Monoclinic La3YAl4S12 from first principles

This crystal was derived from YInO3 (Pnma) by replacing O by S, then replacing 75% of the Y by La in an ordered pattern, then replacing In by Al.

The geometry is from r2SCAN (our DFT code, 500 eV cutoff) under symmetry constraints. Single-point runs followed with the hybrid HSE06 (our DFT code). Values from PBEsol (our DFT code) follow a separate relaxation.

Computing times, on virtual CPUs of a shared AMD EPYC server
Method | k-points | One run
r2SCAN (our DFT code) | 3×2×4 | 71 s on 1 CPU
PBEsol (our DFT code) | 3×2×4 | 58 s on 1 CPU
rSCAN (VASP) | 3×2×4 | not given
HSE06 (our DFT code) | 2×1×2 | 39 s on 1 CPU
DSH (VASP) | 2×1×2 | not given
One run is the wall time to compute the 20-atom cell from scratch, at fixed geometry with those k-points, plus any analysis of its bands, orbitals and charges, which differs between methods. One run of DSH (VASP) leaves out the run for its permittivity.

The formation energy's elemental references include the S8 molecule.

The crystal is monoclinic (Pm). Its primitive cell in POSCAR format:
La3YAl4S12
1.0
6.9123 0 -0.0048
0 9.2193 0
-0.0043 0 6.3903
S La Y Al
12 3 1 4
Direct
0.4879 0.25 0.619
0.5057 0.75 0.4059
0.0113 0.75 0.0986
0.9761 0.25 0.902
0.1877 0.5454 0.6898
0.8064 0.4481 0.3037
0.321 0.4463 0.186
0.6893 0.5446 0.8098
0.6893 0.9554 0.8098
0.321 0.0537 0.186
0.8064 0.0519 0.3037
0.1877 0.9546 0.6898
0.0953 0.25 0.4684
0.9031 0.75 0.5323
0.4082 0.75 0.9684
0.5997 0.25 0.031
0.0001 0.0018 0.998
0.5018 0.0036 0.5
0.5018 0.4964 0.5
0.0001 0.4982 0.998

At 0 K, r2SCAN finds no imaginary vibration at the zone centre.

Property | r2SCAN | HSE06 | PBEsol
Band gap (eV) | 2.57 | 3.07 | 2.10
Formation energy (eV/atom) | −1.868 | n/a | −1.674
Volume per atom (Å³) | 20.36 | n/a | 19.76
Mean static permittivity | 22.8 | n/a | 21.2
Bulk modulus (GPa) | n/a | n/a | 86
Harmonic-mean hole mass (m_e) | 0.59 | n/a | 0.54

In r2SCAN the gap is indirect; the valence edge is mainly S p.